Relaxed structures: WMoS2Te2

In WMoS2Te2, every Mo atom was replaced by Ti or V. Each began in the structure of WMoS2Te2, and the atoms and the lattice relaxed within its symmetry.

WTiS2Te2 (P-6m2), relaxed in rev-vdW-DF2 (VASP):
{"group": "P-6m2", "cell": {"a": 3.304, "c": 13.686}, "sites": [["S", "2g", 0, 0, 0.3879], ["Te", "2h", "1/3", "2/3", 0.147], ["Ti", "1a", 0, 0, 0], ["W", "1d", "1/3", "2/3", 0.5]]}

WVS2Te2 (P-6m2), spin-polarized, relaxed in rev-vdW-DF2 (VASP):
{"group": "P-6m2", "cell": {"a": 3.3, "c": 13.376}, "sites": [["S", "2g", 0, 0, 0.3852], ["Te", "2h", "1/3", "2/3", 0.1399], ["V", "1a", 0, 0, 0], ["W", "1d", "1/3", "2/3", 0.5]]}

WVS2Te2 (P-6m2), held on the lattice of WMoS2Te2, spin-polarized, relaxed in rev-vdW-DF2 (VASP):
{"group": "P-6m2", "cell": {"a": 3.337, "c": 13.302}, "sites": [["S", "2g", 0, 0, 0.3854], ["Te", "2h", "1/3", "2/3", 0.139], ["V", "1a", 0, 0, 0], ["W", "1d", "1/3", "2/3", 0.5]]}
